Relaxed structures: CdHgSeTe

In CdHgSeTe, every Cd atom was replaced by Mg, Zn or Pb. Each began in the structure of CdHgSeTe, and the atoms and the lattice relaxed within its symmetry.

ZnHgSeTe (P3m1), held on the lattice of CdHgSeTe, relaxed in PBE (VASP):
{"group": "P3m1", "cell": {"a": 4.548, "c": 7.452}, "sites": [["Hg", "1a", 0, 0, 0.5175], ["Se", "1a", 0, 0, 0.8891], ["Te", "1c", "2/3", "1/3", 0.3574], ["Zn", "1c", "2/3", "1/3", 0.9878]]}
